Relaxed structures: Ga3Al2InSb6

A uniaxial stress strained Ga3Al2InSb6 along [100]. Positive strain is tensile. Indices refer to the conventional cell of the ordered crystal (Cm). The atoms and the rest of the lattice relaxed, so that the only stress is the imposed one.

Ga3Al2InSb6 (Cm), relaxed in PBEsol (VASP):
{"group": "Cm", "cell": {"a": 6.216, "b": 16.789, "c": 6.204, "beta": 119.43}, "sites": [["Al", "4b", 0.3643, 0.3365, 0.8638], ["Ga", "2a", 0.418, 0.5, 0.4209], ["Ga", "4b", 0.4123, 0.1668, 0.4135], ["In", "2a", 0.3934, 0, 0.8909], ["Sb", "2a", 0.4584, 0.5, 0.9891], ["Sb", "2a", 0.4851, 0, 0.4547], ["Sb", "4b", 0.4805, 0.176, 0.9911], ["Sb", "4b", 0.4904, 0.3337, 0.4788]]}

Ga3Al2InSb6 (Cm), -1.6% uniaxial strain along [100], relaxed in PBEsol (VASP):
{"group": "Cm", "cell": {"a": 6.119, "b": 17.09, "c": 6.023, "beta": 117.16}, "sites": [["Al", "4b", 0.3983, 0.3359, 0.8928], ["Ga", "2a", 0.4308, 0.5, 0.4376], ["Ga", "4b", 0.4416, 0.1665, 0.4515], ["In", "2a", 0.3991, 0, 0.892], ["Sb", "2a", 0.4387, 0.5, 0.9714], ["Sb", "2a", 0.4689, 0, 0.431], ["Sb", "4b", 0.4488, 0.1737, 0.9721], ["Sb", "4b", 0.4676, 0.3334, 0.4427]]}

Ga3Al2InSb6 (Cm), -0.8% uniaxial strain along [100], relaxed in PBEsol (VASP):
{"group": "Cm", "cell": {"a": 6.167, "b": 16.857, "c": 6.175, "beta": 118.93}, "sites": [["Al", "4b", 0.1291, 0.1636, 0.1305], ["Ga", "2a", 0.0777, 0, 0.5751], ["Ga", "4b", 0.0809, 0.3334, 0.5784], ["In", "2a", 0.1047, 0.5, 0.1089], ["Sb", "2a", 0.0188, 0.5, 0.5512], ["Sb", "2a", 0.046, 0, 0.0143], ["Sb", "4b", 0.0145, 0.1663, 0.5284], ["Sb", "4b", 0.0268, 0.3245, 0.0129]]}

Ga3Al2InSb6 (Cm), +0.8% uniaxial strain along [100], relaxed in PBEsol (VASP):
{"group": "Cm", "cell": {"a": 6.267, "b": 16.738, "c": 6.223, "beta": 119.92}, "sites": [["Al", "4b", 0.1405, 0.1634, 0.1401], ["Ga", "2a", 0.0856, 0, 0.5825], ["Ga", "4b", 0.0946, 0.3331, 0.5939], ["In", "2a", 0.1083, 0.5, 0.1092], ["Sb", "2a", 0.0109, 0.5, 0.54], ["Sb", "2a", 0.0374, 0, 0.008], ["Sb", "4b", 0.0058, 0.1664, 0.5152], ["Sb", "4b", 0.0131, 0.3237, 0.006]]}

Ga3Al2InSb6 (Cm), +1.6% uniaxial strain along [100], relaxed in PBEsol (VASP):
{"group": "Cm", "cell": {"a": 6.317, "b": 16.67, "c": 6.19, "beta": 119.82}, "sites": [["Al", "4b", 0.0002, 0.1635, 0.1399], ["Ga", "2a", 0.4969, 0, 0.5928], ["Ga", "4b", 0, 0.1669, 0.6131], ["In", "2a", 0.4994, 0, 0.1105], ["Sb", "2a", 0.0228, 0, 0.5273], ["Sb", "2a", 0.4753, 0.5, 0.0008], ["Sb", "4b", 0.0011, 0.3239, 0.0014], ["Sb", "4b", 0.0016, 0.3331, 0.5049]]}

Ga3Al2InSb6 (Cm), +1.6% uniaxial strain along [100], other dimensions held, relaxed in PBEsol (VASP):
{"group": "Cm", "cell": {"a": 6.317, "b": 16.79, "c": 6.229, "beta": 119.86}, "sites": [["Al", "4b", 0.3581, 0.3366, 0.8593], ["Ga", "2a", 0.414, 0.5, 0.4175], ["Ga", "4b", 0.4046, 0.167, 0.4052], ["In", "2a", 0.391, 0, 0.8912], ["Sb", "2a", 0.4625, 0.5, 0.9919], ["Sb", "2a", 0.4904, 0, 0.4605], ["Sb", "4b", 0.4884, 0.1765, 0.9939], ["Sb", "4b", 0.495, 0.3336, 0.486]]}
